Trigonal Li3FeF6 from first principles

The starting structure is Materials Project mp-777459.

VASP relaxed the atoms and the lattice in PBE+U, with PBE PAW potentials (Li_sv, F, Fe_pv), a 520 eV cutoff, Gaussian smearing of 0.05 eV, U = 5.3 eV on Fe d and 4×4×4 k-points along the computed cell's own vectors. r2SCAN was run once at that geometry, with no U, from the same starting spins. The spins are collinear and spin–orbit coupling is left out, so no moment has an orbital part. An atom's moment is the part within a sphere round it, so the atoms' moments needn't add up to the cell's. In a test, such moments on V to Ni lay typically 0.2 to 0.4 μB from measured ordered moments. In a test, a search of spin orders like the one below ended with antiparallel spins for three in four known antiferromagnets, and with parallel ones for seven in eight ferromagnets.

Computing times, on virtual CPUs of a shared server
Method | k-points | Work | Runs | Total CPU time
PBE+U (VASP) | 4×4×4 | 1 cell of 20 atoms, relaxed | 3 | 27 min
r2SCAN (VASP) | 4×4×4 | 1 cell of 20 atoms, fixed geometry | 1 | 32 min
A total includes any relaxation, mostly from another method's geometry, and further runs for band edges, spin states, other properties or references, whose cells and meshes can differ.

The PBE+U formation energy is against the pure elements, each relaxed by the same method but with no U on Fe. It includes the fitted corrections of Wang et al. (2021) that the Materials Project uses: −0.462 eV for each F and −2.256 eV for each Fe. In a test on known compounds, such values lay typically 0.05 eV per atom from measured enthalpies, and over 0.18 in one case of ten. It doesn't show whether the crystal is stable against other compounds.

The crystal is trigonal (R-3). Its 20-atom cell in JSON:
{"lattice_angstrom": [[4.2991, 2.4821, 3.4086], [-4.2991, 2.4821, 3.4086], [0.0, -4.9642, 3.4086]], "species": ["Li", "Li", "Li", "Li", "Li", "Li", "F", "F", "F", "F", "F", "F", "F", "F", "F", "F", "F", "F", "Fe", "Fe"], "fractional": [[0.2459, 0.5525, 0.0588], [0.9412, 0.7541, 0.4475], [0.4475, 0.9412, 0.7541], [0.5525, 0.0588, 0.2459], [0.0588, 0.2459, 0.5525], [0.7541, 0.4475, 0.9412], [0.3057, 0.9292, 0.0783], [0.9217, 0.6943, 0.0708], [0.6023, 0.8039, 0.4477], [0.0708, 0.9217, 0.6943], [0.5523, 0.3977, 0.1961], [0.1961, 0.5523, 0.3977], [0.8039, 0.4477, 0.6023], [0.4477, 0.6023, 0.8039], [0.9292, 0.0783, 0.3057], [0.3977, 0.1961, 0.5523], [0.0783, 0.3057, 0.9292], [0.6943, 0.0708, 0.9217], [0.0, 0.0, 0.0], [0.5, 0.5, 0.5]]}

Spin moments in μB, in the same order of atoms:
PBE+U: 0.00 0.00 0.00 0.00 0.00 0.00 0.08 0.08 0.08 0.08 0.08 0.08 0.08 0.08 0.08 0.08 0.08 0.08 4.42 4.42
r2SCAN: 0.00 0.00 0.00 0.00 0.00 0.00 0.10 0.10 0.10 0.10 0.10 0.10 0.10 0.10 0.10 0.10 0.10 0.10 4.29 4.29

Net spin moment of the 20-atom cell: PBE+U gives 10.00 μB, r2SCAN gives 10.00 μB
Formation energy: PBE+U gives −2.994 eV/atom
Volume: PBE+U gives 10.91 Å³ per atom

In PBE+U the state given has parallel spins, and a gap at the computed k-points. Its spins started with sizes of 5 μB on Fe. The crystal was first relaxed from a start with parallel spins, and one other pattern of signs was then tried at that geometry. The first state is the one given. The other had antiparallel spins that cancel, and lay within 1 meV per atom of Fe of it, above or below. So small a difference leaves the true order open. The relaxation kept the symmetry of the atoms and their starting spins. Any distortions of under 0.02 Å were then averaged out.